AlNbO4 (Pmn21)

AlNbO4 was derived from YNbO4 (Pmn21; itself made from ZrO2 by substitution) by replacing Y by Al.

Structure relaxed by PBEsol in the program GPAW. Also run on that structure: LAK (VASP). Relaxed separately: the machine-learned potential MACE-MPA-0.

Computing times, on virtual CPUs of a shared server
Method | k-points | One run
PBEsol (GPAW) | 8×4×5 | 4.3 min on 4 CPUs
LAK (VASP) | 8×4×5 | not given
MACE-MPA-0 | n/a | under 1 s on 1 CPU
One run is the wall time to compute the 12-atom cell from scratch, at fixed geometry with those k-points, plus any analysis of its bands, orbitals and charges, which differs between methods.

An atom moved by 1.7 Å as the cell relaxed, so its bonds may not be those that it was built with. The cell's proportions changed by 44% as it relaxed.

Property | Method and value
Band gap (eV) | PBEsol gives 2.55, LAK gives 3.16
Formation energy (eV/atom) | PBEsol gives −2.714, MACE-MPA-0 gives −2.771
Volume per atom (Å³) | PBEsol gives 13.12, MACE-MPA-0 gives 13.77
Bulk modulus (GPa) | MACE-MPA-0 gives 122
Harmonic-mean electron mass (m_e) | PBEsol gives 1.265

In PBEsol the valence edge is mainly O p; the conduction edge is mainly Nb d. Local-orbital revPBE in the program SIESTA has no result, as it relaxes the parent to another structure.

A sample of this composition has been made, with a cell that fits C2/m (Powder Diffraction, 1991).

At 0 K, MACE-MPA-0 finds no imaginary vibration in a supercell of 48 atoms.

The crystal is orthorhombic (Pmn21). Its primitive cell in extended XYZ format, in Å:
12
Lattice="3.1668 0 0 0 9.9198 0 0 0 5.0113" pbc="T T T"
O 0 7.288 1.01
O 1.583 5.047 0.082
O 1.583 9.022 2.274
O 0 0.901 2.251
O 1.583 2.631 3.516
O 0 4.872 2.588
O 0 0.898 4.779
O 1.583 9.019 4.756
Al 0 5.591 0.892
Al 1.583 4.329 3.398
Nb 0 9.166 1.008
Nb 1.583 0.754 3.514